Crystal record: Li3NbO8 (I-42m)

Li3NbO8 was built from K3NbO8 (I-42m) by replacing K by Li.

How was it computed?
We optimised the atoms and lattice with plane-wave PBEsol in VASP, keeping the symmetry. We then ran the hybrid PBE0@PBE (GPAW) on the result. For comparison we relaxed it with the machine-learned potential MACE-MPA-0.

Computing times, on virtual CPUs of a shared Intel Xeon server
Method | k-points | One run
PBEsol (VASP) | 5×5×5 | not given
SCAN (VASP) | 5×5×5 | not given
PBE0@PBE (GPAW) | 3×3×3 | 1.9 min on 2 CPUs
MACE-MPA-0 | n/a | under 1 s on 1 CPU
One run is the wall time to compute the 12-atom cell from scratch, at fixed geometry with those k-points, plus any analysis of its bands, orbitals and charges, which differs between methods.

The cell's proportions changed by 25% as it relaxed. The PBE0@PBE k-mesh misses a band edge, which was reached by a step of 0.44 eV along the PBEsol bands.

What does the calculation predict?
Property | PBEsol | PBE0@PBE | MACE-MPA-0
Band gap (eV) | 2.44 | 5.50 | n/a
Formation energy (eV/atom) | −1.471 | n/a | −1.502
Volume per atom (Å³) | 10.47 | n/a | 11.49
Mean static permittivity | 11.7 | n/a | n/a
Bulk modulus (GPa) | 56 | n/a | 58

In PBEsol the gap is direct; the valence edge is mainly O p.

What is known of its stability?
At 0 K, PBEsol finds it unstable, with imaginary vibration at the zone centre (down to 58i cm⁻¹).

Where are the atoms?
The crystal is tetragonal (I-42m). Its primitive cell in extended XYZ format, in Å:
12
Lattice="-2.7989 2.7989 4.0083 2.7989 -2.7989 4.0083 2.7989 2.7989 -4.0083" pbc="T T T"
O 1.388 -1.388 3.984
O 1.411 1.411 0.024
O 1.388 1.388 4.033
O -1.388 1.388 3.984
O -1.725 1.725 5.39
O 1.725 1.725 2.626
O 1.073 1.073 -1.382
O 1.725 -1.725 5.39
Li 0 2.799 2.004
Li 2.799 0 2.004
Li 0 0 4.008
Nb 0 0 0